Relaxed structures: WTiSi2C4

Films of WTiSi2C4 with (11-20) faces were cut to different thicknesses. Each has the bulk's composition, and bare surfaces. Indices refer to the conventional cell of the ordered crystal (P3m1). The in-plane lattice was held at the bulk's, and all atoms relaxed.

WTiSi2C4 (P3m1), relaxed in r2SCAN:
{"group": "P3m1", "cell": {"a": 3.158, "c": 10.81}, "sites": [["C", "1a", 0, 0, 0.7319], ["C", "1b", "1/3", "2/3", 0.0043], ["C", "1b", "1/3", "2/3", 0.4999], ["C", "1c", "2/3", "1/3", 0.2714], ["Si", "1b", "1/3", "2/3", 0.676], ["Si", "1c", "2/3", "1/3", 0.4426], ["Ti", "1b", "1/3", "2/3", 0.1992], ["W", "1a", 0, 0, 0.9268]]}

WTiSi2C4 (P3m1), relaxed in PBEsol:
{"group": "P3m1", "cell": {"a": 3.147, "c": 10.787}, "sites": [["C", "1a", 0, 0, 0.7326], ["C", "1b", "1/3", "2/3", 0.0048], ["C", "1b", "1/3", "2/3", 0.4999], ["C", "1c", "2/3", "1/3", 0.2708], ["Si", "1b", "1/3", "2/3", 0.6764], ["Si", "1c", "2/3", "1/3", 0.4425], ["Ti", "1b", "1/3", "2/3", 0.1986], ["W", "1a", 0, 0, 0.9265]]}

The (11-20) surface of WTiSi2C4 (P3m1), 4.7 Å film, relaxed in r2SCAN:
24
Lattice="10.81 0 0 0 5.4703 0 0 0 16.1465" pbc="T T F"
C 10.706 1.071 6.434
C 7.886 4.476 6.373
C 5.415 0.823 6.517
Ti 8.64 0.804 6.467
C 2.832 2.611 6.578
Si 6.164 4.682 6.742
Si 3.658 1.028 6.756
W 0.911 2.696 6.823
W 0.584 0.205 8.073
C 7.897 1.736 8.073
Si 6.037 1.752 8.073
Si 3.457 3.598 8.073
C 5.383 3.565 8.073
Ti 8.589 3.666 8.073
C 10.605 3.886 8.073
C 2.788 5.381 8.073
W 0.911 2.696 9.323
Si 3.658 1.028 9.39
Si 6.164 4.682 9.404
C 5.415 0.823 9.629
C 2.832 2.611 9.569
Ti 8.64 0.804 9.68
C 10.706 1.071 9.712
C 7.886 4.476 9.773

The (11-20) surface of WTiSi2C4 (P3m1), 4.7 Å film, relaxed in PBEsol:
24
Lattice="10.7871 0 0 0 5.4504 0 0 0 16.1465" pbc="T T F"
C 10.681 1.088 6.436
C 7.886 4.445 6.374
C 5.406 0.815 6.506
Ti 8.635 0.79 6.478
C 2.818 2.608 6.566
Si 3.644 1.022 6.754
W 0.902 2.713 6.822
Si 6.159 4.655 6.75
W 0.594 0.222 8.073
Si 6.018 1.729 8.073
C 7.884 1.711 8.073
C 5.367 3.541 8.073
Si 3.437 3.583 8.073
Ti 8.57 3.635 8.073
C 10.57 3.898 8.073
C 2.767 5.366 8.073
W 0.902 2.713 9.324
Si 3.644 1.022 9.393
Si 6.159 4.655 9.396
C 5.406 0.815 9.641
C 2.818 2.608 9.58
Ti 8.635 0.79 9.669
C 10.681 1.088 9.711
C 7.886 4.445 9.772

The (11-20) surface of WTiSi2C4 (P3m1), 6.3 Å film, relaxed in r2SCAN:
32
Lattice="10.81 0 0 0 5.4703 0 0 0 17.7197" pbc="T T F"
Ti 8.519 0.874 6.376
C 10.513 0.988 6.377
C 7.89 4.465 6.376
C 5.46 0.848 6.566
W 0.85 2.517 6.733
C 2.816 2.565 6.679
Si 3.695 1.016 6.806
Si 6.191 4.693 6.819
W 0.697 0.247 8.049
Si 6.077 1.825 8.027
Ti 8.708 3.664 7.985
C 10.802 3.81 7.986
C 2.846 5.407 8.025
C 7.929 1.796 8.052
Si 3.46 3.618 8.059
C 5.388 3.606 8.076
C 5.388 0.871 9.644
Si 3.46 0.883 9.66
Ti 8.708 0.929 9.735
C 10.802 1.075 9.734
C 2.846 2.672 9.695
W 0.697 2.982 9.671
C 7.929 4.531 9.667
Si 6.077 4.56 9.693
Si 6.191 1.958 10.901
Si 3.695 3.751 10.914
W 0.85 5.252 10.987
C 2.816 5.3 11.041
C 5.46 3.583 11.154
C 7.89 1.73 11.344
Ti 8.519 3.61 11.344
C 10.513 3.723 11.343

The (11-20) surface of WTiSi2C4 (P3m1), 6.3 Å film, relaxed in PBEsol:
32
Lattice="10.7871 0 0 0 5.4504 0 0 0 17.7197" pbc="T T F"
Ti 8.504 0.866 6.403
C 10.495 0.99 6.379
C 7.894 4.434 6.379
C 5.462 0.845 6.555
W 0.841 2.527 6.732
C 2.799 2.558 6.673
Si 3.692 1.008 6.805
Si 6.193 4.668 6.833
Si 6.059 1.813 8.035
Ti 8.7 3.648 7.995
C 10.78 3.809 7.986
C 2.819 5.388 8.024
W 0.692 0.256 8.051
C 7.913 1.788 8.066
Si 3.437 3.602 8.07
C 5.366 3.587 8.083
C 5.366 0.862 9.637
Si 3.437 0.877 9.65
Ti 8.7 0.923 9.725
C 10.78 1.084 9.734
C 2.819 2.663 9.696
W 0.692 2.981 9.668
Si 6.059 4.538 9.684
C 7.913 4.513 9.654
Si 6.193 1.943 10.887
Si 3.692 3.733 10.915
W 0.841 5.253 10.987
C 2.799 5.283 11.046
C 5.462 3.57 11.165
C 7.894 1.709 11.341
Ti 8.504 3.591 11.317
C 10.495 3.715 11.34

The (11-20) surface of WTiSi2C4 (P3m1), 7.9 Å film, relaxed in r2SCAN:
40
Lattice="10.81 0 0 0 5.4703 0 0 0 19.293" pbc="T T F"
Ti 8.491 0.858 6.346
C 10.505 0.981 6.311
C 7.879 4.455 6.366
C 5.452 0.845 6.565
W 0.848 2.517 6.697
C 2.812 2.587 6.662
Si 3.695 1.04 6.825
Si 6.187 4.691 6.816
W 0.663 0.239 7.94
C 7.919 1.814 8.007
Ti 8.743 3.672 7.975
C 0.063 3.765 8.024
Si 6.066 1.814 8.064
Si 3.467 3.635 8.064
C 5.379 3.602 8.088
C 2.84 5.422 8.061
Si 3.48 0.899 9.646
C 5.422 0.901 9.646
Ti 8.641 0.905 9.646
C 10.761 0.971 9.646
C 2.897 2.738 9.646
W 0.81 2.775 9.646
Si 6.047 4.543 9.646
C 7.906 4.504 9.646
Si 6.066 1.814 11.229
Si 3.467 3.635 11.229
C 5.379 3.602 11.205
C 2.84 5.422 11.231
C 7.919 1.814 11.286
Ti 8.743 3.672 11.318
C 0.063 3.765 11.269
W 0.663 0.239 11.353
Si 3.695 1.04 12.468
Si 6.187 4.691 12.477
W 0.848 2.517 12.596
C 2.812 2.587 12.631
C 5.452 0.845 12.728
Ti 8.491 0.858 12.947
C 7.879 4.455 12.927
C 10.505 0.981 12.981

The (11-20) surface of WTiSi2C4 (P3m1), 7.9 Å film, relaxed in PBEsol:
40
Lattice="10.7871 0 0 0 5.4504 0 0 0 19.293" pbc="T T F"
C 10.504 0.97 6.318
Ti 8.497 0.851 6.36
C 7.892 4.432 6.369
C 5.451 0.851 6.555
W 0.83 2.524 6.721
C 2.784 2.581 6.664
Si 3.69 1.04 6.829
Si 6.195 4.68 6.828
W 0.674 0.219 7.958
C 7.91 1.803 8.008
Ti 8.725 3.652 7.994
Si 6.054 1.809 8.067
Si 3.451 3.625 8.072
C 5.365 3.591 8.086
C 0.04 3.759 8.062
C 2.821 5.406 8.062
Si 3.462 0.905 9.646
C 5.408 0.901 9.646
Ti 8.61 0.9 9.646
C 10.707 0.953 9.646
W 0.799 2.749 9.646
C 2.886 2.737 9.646
Si 6.025 4.529 9.646
C 7.882 4.48 9.646
Si 6.054 1.809 11.226
Si 3.451 3.625 11.221
C 5.365 3.591 11.207
C 0.04 3.759 11.231
C 2.821 5.406 11.231
W 0.674 0.219 11.335
C 7.91 1.803 11.285
Ti 8.725 3.652 11.299
Si 3.69 1.04 12.464
Si 6.195 4.68 12.465
W 0.83 2.524 12.572
C 2.784 2.581 12.629
C 5.451 0.851 12.738
Ti 8.497 0.851 12.933
C 7.892 4.432 12.924
C 10.504 0.97 12.975
